Relaxed structures: MoNiP2

One point defect at a time was put into strained MoNiP2: P vacancy; P-on-Mo antisite; Ni-on-Mo antisite. The perfect cell has 36 atoms. Its lattice was held, and the atoms relaxed.

MoNiP2 (P-3m1), under +0.8% of biaxial strain in the (0001) plane (on the ordered crystal's own axes), relaxed in PBEsol (VASP):
{"group": "P-3m1", "cell": {"a": 3.336, "c": 5.497}, "sites": [["Mo", "1a", 0, 0, 0], ["Ni", "1b", 0, 0, 0.5], ["P", "2d", "1/3", "2/3", 0.2827]]}

A neutral P vacancy in MoNiP2 (P-3m1), under +0.8% of biaxial strain in the (0001) plane (on the ordered crystal's own axes), 36-atom cell, relaxed in PBEsol (VASP):
{"group": "R3m", "cell": {"a": 10.008, "c": 16.491}, "sites": [["Mo", "9b", 0.212, 0.4239, 0.4478], ["Mo", "9b", 0.2199, 0.4399, 0.1102], ["Mo", "9b", 0.2207, 0.4414, 0.778], ["Ni", "9b", 0.2139, 0.107, 0.9456], ["Ni", "9b", 0.221, 0.442, 0.2764], ["Ni", "9b", 0.2216, 0.4432, 0.9433], ["P", "3a", 0, 0, 0.0212], ["P", "3a", 0, 0, 0.3498], ["P", "9b", 0.1087, 0.2173, 0.8685], ["P", "9b", 0.1096, 0.2191, 0.5409], ["P", "9b", 0.111, 0.2221, 0.2051], ["P", "18c", 0.0035, 0.336, 0.3497]]}

A neutral P-on-Mo antisite in MoNiP2 (P-3m1), under +0.8% of biaxial strain in the (0001) plane (on the ordered crystal's own axes), 36-atom cell, relaxed in PBEsol (VASP):
{"group": "R3m", "cell": {"a": 10.008, "c": 16.491}, "sites": [["Mo", "3a", 0, 0, 0.3317], ["Mo", "3a", 0, 0, 0.6642], ["Mo", "18c", 0.0026, 0.3474, 0.997], ["Ni", "3a", 0, 0, 0.1678], ["Ni", "3a", 0, 0, 0.4984], ["Ni", "3a", 0, 0, 0.8355], ["Ni", "18c", 0.0047, 0.3365, 0.8306], ["P", "3a", 0, 0, 0.027], ["P", "9b", 0.1096, 0.2192, 0.2351], ["P", "9b", 0.11, 0.2201, 0.9099], ["P", "9b", 0.1105, 0.5553, 0.2359], ["P", "9b", 0.2189, 0.1094, 0.7612], ["P", "9b", 0.2194, 0.4389, 0.752], ["P", "9b", 0.2212, 0.1106, 0.4259]]}

A neutral Ni-on-Mo antisite in MoNiP2 (P-3m1), under +0.8% of biaxial strain in the (0001) plane (on the ordered crystal's own axes), 36-atom cell, relaxed in PBEsol (VASP):
{"group": "R-3m", "cell": {"a": 10.008, "c": 16.491}, "sites": [["Mo", "6c", 0, 0, 0.3339], ["Mo", "18f", 0, 0.3441, 0], ["Ni", "3a", 0, 0, 0], ["Ni", "3b", 0, 0, 0.5], ["Ni", "6c", 0, 0, 0.1598], ["Ni", "18g", 0, 0.3388, 0.5], ["P", "18h", 0.1087, 0.2175, 0.2366], ["P", "18h", 0.1105, 0.5552, 0.2379], ["P", "18h", 0.1106, 0.2212, 0.9134]]}
